Relaxed structures: InSiTe3

In InSiTe3, one Te atom in 18 was replaced by P, S or Bi. All runs used one cell of 30 atoms, in which the atoms and the lattice relaxed.

InSiTe3 (P-31m), relaxed in r2SCAN+D3(BJ)-ATM:
{"group": "P-31m", "cell": {"a": 7.09, "c": 7.269}, "sites": [["In", "2c", "1/3", "2/3", 0], ["Si", "2e", 0, 0, 0.1589], ["Te", "6k", 0, 0.3381, 0.2602]]}

InSiTe3 (P-31m), relaxed in HSE06+D3(BJ):
{"group": "P-31m", "cell": {"a": 6.97, "c": 6.896}, "sites": [["In", "2c", "1/3", "2/3", 0], ["Si", "2e", 0, 0, 0.166], ["Te", "6k", 0, 0.3405, 0.2726]]}

P substituting for Te in InSiTe3 (P-31m), 1 in 18, relaxed in r2SCAN+D3(BJ):
30
Lattice="7.0139 0 7.2108 -3.4924 6.0831 7.1959 -3.4924 -6.0831 7.1959" pbc="T T T"
Si 0.233 0 1.052
Te -2.313 -4.008 5.203
Te -2.313 4.008 5.203
Te -2.34 0 5.31
Te 4.583 0 5.273
Te 1.157 -2.116 5.39
Te 1.157 2.116 5.39
Si 0.036 0 6.1
In -3.471 -2.047 7.186
In 3.513 -2.034 7.222
In -3.471 2.047 7.186
In 3.513 2.034 7.222
Si 0.006 0 8.407
Te -1.202 -2.063 9.158
Te 2.4 0 9.151
Te -1.202 2.063 9.158
Te 1.213 -2.06 12.499
Te -2.362 0 12.476
Te 1.213 2.06 12.499
Si 0.005 0 13.253
In -3.618 -1.868 14.526
In -3.618 1.868 14.526
Si 0.018 0 15.56
P -4.634 0 16.087
Te 2.424 -4.08 16.251
Te -1.173 -2.06 16.317
Te 2.407 0 16.295
Te -1.173 2.06 16.317
Te 2.424 4.08 16.251
Si 0.009 0 20.358

P substituting for Te in InSiTe3 (P-31m), 1 in 18, relaxed in rVV10:
30
Lattice="7.1447 0 7.1545 -3.5568 6.2079 7.1389 -3.5568 -6.2079 7.1389" pbc="T T T"
Si 0.23 0 1.073
Te -2.355 -4.103 5.102
Te -2.355 4.103 5.102
Te -2.365 0 5.202
Te 4.683 0 5.158
Te 1.176 -2.149 5.283
Te 1.176 2.149 5.283
Si 0.044 0 6.021
In -3.534 -2.086 7.122
In -3.534 2.086 7.122
In -0.133 -4.309 7.303
In -0.133 4.309 7.303
Si 0.011 0 8.362
Te 2.439 0 9.139
Te -1.221 -2.089 9.152
Te -1.221 2.089 9.152
Te 1.232 -2.09 12.331
Te -2.405 0 12.328
Te 1.232 2.09 12.331
Si 0.004 0 13.115
In 0.02 -4.132 14.296
In 0.02 4.132 14.296
Si 0.021 0 15.453
P -4.747 0 16.036
Te 2.478 -4.17 16.184
Te -1.187 -2.091 16.249
Te 2.443 0 16.224
Te -1.187 2.091 16.249
Te 2.478 4.17 16.184
Si 0.014 0 20.174

P substituting for Te in InSiTe3 (P-31m), 1 in 18, relaxed in r2SCAN+D3(BJ)-ATM:
30
Lattice="7.0305 0 7.2548 -3.496 6.0884 7.2352 -3.496 -6.0884 7.2352" pbc="T T T"
Si 0.232 0 1.051
Te -2.315 -4.014 5.241
Te -2.315 4.014 5.241
Te 4.598 0 5.317
Te 1.16 -2.116 5.436
Te -2.34 0 5.354
Te 1.16 2.116 5.436
Si 0.035 0 6.147
In -3.475 -2.049 7.225
In -3.475 2.049 7.225
In 3.523 -2.037 7.265
In 3.523 2.037 7.265
Si 0.011 0 8.456
Te -1.203 -2.063 9.202
Te 2.408 0 9.193
Te -1.203 2.063 9.202
Te 1.223 -2.062 12.581
Te -2.356 0 12.554
Te 1.223 2.062 12.581
Si 0.014 0 13.33
In -3.619 -1.873 14.604
In -3.619 1.873 14.604
Si 0.025 0 15.639
P -4.638 0 16.159
Te 2.436 -4.084 16.334
Te 2.436 4.084 16.334
Te -1.168 -2.06 16.396
Te 2.415 0 16.377
Te -1.168 2.06 16.396
Si 0.019 0 20.478

P substituting for Te in InSiTe3 (P-31m), 1 in 18, relaxed in HSE06+D3(BJ):
30
Lattice="6.9064 0 6.8567 -3.4408 5.9977 6.8443 -3.4408 -5.9977 6.8443" pbc="T T T"
Si 0.224 0 1.07
Te -2.256 -3.946 4.892
Te 4.499 0 4.914
Te -2.256 3.946 4.892
Te 1.137 -2.11 5.04
Te -2.326 0 4.964
Te 1.137 2.11 5.04
Si 0.036 0 5.728
In -3.418 -2.017 6.83
In -3.418 2.017 6.83
In -0.13 -4.156 7.007
In -0.13 4.156 7.007
Si 0.013 0 8.021
Te -1.192 -2.035 8.788
Te 2.387 0 8.758
Te -1.192 2.035 8.788
Te 1.204 -2.039 11.802
Te -2.36 0 11.81
Te 1.204 2.039 11.802
Si 0.001 0 12.555
In 0.02 -3.996 13.689
In 0.02 3.996 13.689
Si 0.018 0 14.846
P -4.558 0 15.42
Te 2.363 -4.006 15.531
Te 2.363 4.006 15.531
Te -1.156 -2.053 15.591
Te 2.389 0 15.571
Te -1.156 2.053 15.591
Si 0 0 19.327

S substituting for Te in InSiTe3 (P-31m), 1 in 18, relaxed in r2SCAN+D3(BJ):
30
Lattice="7.0133 0 7.2036 -3.516 6.109 7.2131 -3.516 -6.109 7.2131" pbc="T T T"
Si 0.185 0 1.072
Te -2.318 -4.019 5.283
Te -2.379 0 5.336
Te 4.613 0 5.299
Te -2.318 4.019 5.283
Te 1.193 -2.073 5.35
Te 1.193 2.073 5.35
Si 0.011 0 6.079
In -0.062 -4.102 7.242
In 3.514 -2.026 7.24
In 3.514 2.026 7.24
In -0.062 4.102 7.242
Si 0.012 0 8.387
Te -1.212 -2.067 9.131
Te 2.398 0 9.146
Te -1.212 2.067 9.131
Te 1.16 -2.067 12.549
Te 1.16 2.067 12.549
Te -2.427 0 12.565
Si -0.034 0 13.3
In 3.488 -2.032 14.422
In 3.488 2.032 14.422
Si -0.037 0 15.608
S -4.768 0 15.989
Te 2.414 -4.085 16.299
Te -1.251 -2.062 16.336
Te 2.352 0 16.33
Te -1.251 2.062 16.336
Te 2.414 4.085 16.299
Si -0.015 0 20.405

S substituting for Te in InSiTe3 (P-31m), 1 in 18, relaxed in rVV10:
30
Lattice="7.144 0 7.1395 -3.5817 6.2319 7.1491 -3.5817 -6.2319 7.1491" pbc="T T T"
Si 0.194 0 1.093
Te -2.366 -4.109 5.171
Te 1.224 -2.099 5.241
Te -2.405 0 5.22
Te 4.71 0 5.189
Te 1.224 2.099 5.241
Te -2.366 4.109 5.171
Si 0.019 0 5.999
In -0.063 -4.178 7.177
In 3.583 -2.062 7.187
In 3.583 2.062 7.187
In -0.063 4.178 7.177
Si 0.013 0 8.34
Te -1.236 -2.095 9.11
Te 2.43 0 9.141
Te -1.236 2.095 9.11
Te 1.17 -2.1 12.373
Te -2.467 0 12.391
Te 1.17 2.1 12.373
Si -0.038 0 13.152
In 3.548 -2.068 14.285
In 3.548 2.068 14.285
Si -0.045 0 15.492
S -4.879 0 15.91
Te 2.472 -4.173 16.218
Te 2.38 0 16.242
Te 2.472 4.173 16.218
Te -1.274 -2.093 16.258
Te -1.274 2.093 16.258
Si -0.013 0 20.201

S substituting for Te in InSiTe3 (P-31m), 1 in 18, relaxed in r2SCAN+D3(BJ)-ATM:
30
Lattice="7.0211 0 7.2516 -3.5199 6.1157 7.2612 -3.5199 -6.1157 7.2612" pbc="T T T"
Si 0.186 0 1.073
Te -2.322 -4.025 5.33
Te 4.62 0 5.348
Te -2.322 4.025 5.33
Te 1.193 -2.075 5.398
Te -2.38 0 5.385
Te 1.193 2.075 5.398
Si 0.011 0 6.128
In -0.063 -4.106 7.289
In 3.517 -2.029 7.289
In 3.517 2.029 7.289
In -0.063 4.106 7.289
Si 0.013 0 8.437
Te -1.212 -2.068 9.18
Te 2.401 0 9.195
Te -1.212 2.068 9.18
Te 1.161 -2.068 12.644
Te 1.161 2.068 12.644
Te -2.428 0 12.659
Si -0.034 0 13.394
In 3.492 -2.034 14.518
In 3.492 2.034 14.518
Si -0.038 0 15.704
S -4.774 0 16.083
Te 2.418 -4.09 16.395
Te -1.253 -2.063 16.433
Te 2.353 0 16.428
Te -1.253 2.063 16.433
Te 2.418 4.09 16.395
Si -0.015 0 20.55

S substituting for Te in InSiTe3 (P-31m), 1 in 18, relaxed in HSE06+D3(BJ):
30
Lattice="6.9032 0 6.8882 -3.4591 6.01 6.8957 -3.4591 -6.01 6.8957" pbc="T T T"
Si 0.177 0 1.067
Te -2.266 -3.943 4.983
Te 1.184 -2.061 5.046
Te -2.351 0 5.017
Te 4.513 0 4.987
Te 1.184 2.061 5.046
Te -2.266 3.943 4.983
Si 0.016 0 5.765
In -0.06 -4.039 6.948
In 3.46 -1.993 6.925
In 3.46 1.993 6.925
In -0.06 4.039 6.948
Si 0.013 0 8.056
Te -1.208 -2.042 8.805
Te 2.375 0 8.821
Te -1.208 2.042 8.805
Te 1.151 -2.051 11.916
Te -2.408 0 11.95
Te 1.151 2.051 11.916
Si -0.03 0 12.663
In 3.434 -1.996 13.777
In 3.434 1.996 13.777
Si -0.027 0 14.954
S -4.675 0 15.372
Te 2.365 -4.002 15.654
Te -1.224 -2.044 15.694
Te 2.342 0 15.678
Te -1.224 2.044 15.694
Te 2.365 4.002 15.654
Si -0.02 0 19.465

Bi substituting for Te in InSiTe3 (P-31m), 1 in 18, relaxed in r2SCAN+D3(BJ):
30
Lattice="7.1399 0 7.1911 -3.53 6.1172 7.1512 -3.53 -6.1172 7.1512" pbc="T T T"
Si 0.034 0 1.201
Te -2.357 -4.058 5.231
Te -2.357 4.058 5.231
Te 1.203 -2.078 5.287
Te -2.385 0 5.267
Te 4.739 0 5.319
Te 1.203 2.078 5.287
Si -0.001 0 6.029
Si 0.008 0 8.336
Te -1.189 -2.082 9.052
Te 2.409 0 9.051
Te -1.189 2.082 9.052
Te 1.261 -2.076 12.429
Te -2.305 0 12.351
Te 1.261 2.076 12.429
Si 0.065 0 13.153
In 0.052 -4.069 14.325
In 3.612 -2.06 14.331
In -3.535 -1.972 14.295
In -3.535 1.972 14.295
In 3.612 2.06 14.331
In 0.052 4.069 14.325
Si 0.073 0 15.466
Te 2.379 -4.048 16.204
Te -1.118 -2.065 16.222
Te 2.473 0 16.196
Te -1.118 2.065 16.222
Te 2.379 4.048 16.204
Bi -4.525 0 16.391
Si 0.074 0 20.384

Bi substituting for Te in InSiTe3 (P-31m), 1 in 18, relaxed in rVV10:
30
Lattice="7.2929 0 7.1355 -3.5957 6.2397 7.086 -3.5957 -6.2397 7.086" pbc="T T T"
Si 0.029 0 1.212
Te -2.412 -4.148 5.112
Te -2.412 4.148 5.112
Te 1.231 -2.101 5.162
Te -2.42 0 5.162
Te 4.852 0 5.224
Te 1.231 2.101 5.162
Si 0.004 0 5.947
In -3.59 -2.107 7.081
In -3.59 2.107 7.081
Si 0.013 0 8.285
Te -1.192 -2.117 9.042
Te 2.451 0 9.03
Te -1.192 2.117 9.042
Te -2.318 0 12.159
Te 1.294 -2.106 12.264
Te 1.294 2.106 12.264
Si 0.082 0 13.017
In 0.058 -4.145 14.199
In -3.594 -1.998 14.165
In -3.594 1.998 14.165
In 0.058 4.145 14.199
Si 0.094 0 15.365
Te 2.44 -4.144 16.124
Te 2.534 0 16.121
Te 2.44 4.144 16.124
Te -1.113 -2.094 16.158
Te -1.113 2.094 16.158
Bi -4.627 0 16.334
Si 0.096 0 20.177

Bi substituting for Te in InSiTe3 (P-31m), 1 in 18, relaxed in r2SCAN+D3(BJ)-ATM:
30
Lattice="7.1572 0 7.2854 -3.5462 6.0935 7.2524 -3.5462 -6.0935 7.2524" pbc="T T T"
Si 0.019 0 1.215
Te -2.371 -4.049 5.337
Te -2.371 4.049 5.337
Te 1.199 -2.073 5.389
Te -2.39 0 5.373
Te 4.744 0 5.413
Te 1.199 2.073 5.389
Si -0.005 0 6.138
In -3.541 -2.056 7.244
In -3.541 2.056 7.244
Si 0.011 0 8.447
Te -1.195 -2.092 9.16
Te 2.412 0 9.161
Te -1.195 2.092 9.16
Te -2.298 0 12.522
Te 1.266 -2.077 12.618
Te 1.266 2.077 12.618
Si 0.071 0 13.34
In 0.038 -4.05 14.524
In -3.545 -1.939 14.468
In -3.545 1.939 14.468
In 0.038 4.05 14.524
Si 0.076 0 15.652
Te 2.368 -4.022 16.414
Te -1.152 -2.045 16.402
Te 2.472 0 16.401
Te -1.152 2.045 16.402
Te 2.368 4.022 16.414
Bi -4.57 0 16.608
Si 0.046 0 20.691

Bi substituting for Te in InSiTe3 (P-31m), 1 in 18, relaxed in HSE06+D3(BJ):
30
Lattice="7.0139 0 6.9156 -3.5048 5.9724 6.9139 -3.5048 -5.9724 6.9139" pbc="T T T"
Si 0.019 0 1.233
Te -2.35 -3.956 4.998
Te 1.168 -2.043 5.039
Te -2.392 0 5.045
Te 1.168 2.043 5.039
Te -2.35 3.956 4.998
Te 4.629 0 5.074
Si -0.028 0 5.807
In -3.491 -2.02 6.916
In -3.491 2.02 6.916
Si -0.008 0 8.099
Te -1.188 -2.096 8.796
Te 2.374 0 8.802
Te -1.188 2.096 8.796
Te -2.299 0 11.805
Te 1.221 -2.059 11.932
Te 1.221 2.059 11.932
Si 0.038 0 12.652
In -3.521 -1.876 13.74
In -3.521 1.876 13.74
In -0.011 -3.966 13.83
In -0.011 3.966 13.83
Si 0.038 0 14.944
Te 2.272 -3.92 15.713
Te -1.21 -2.011 15.686
Te 2.411 0 15.698
Te -1.21 2.011 15.686
Te 2.272 3.92 15.713
Bi -4.505 0 15.927
Si -0.013 0 19.679
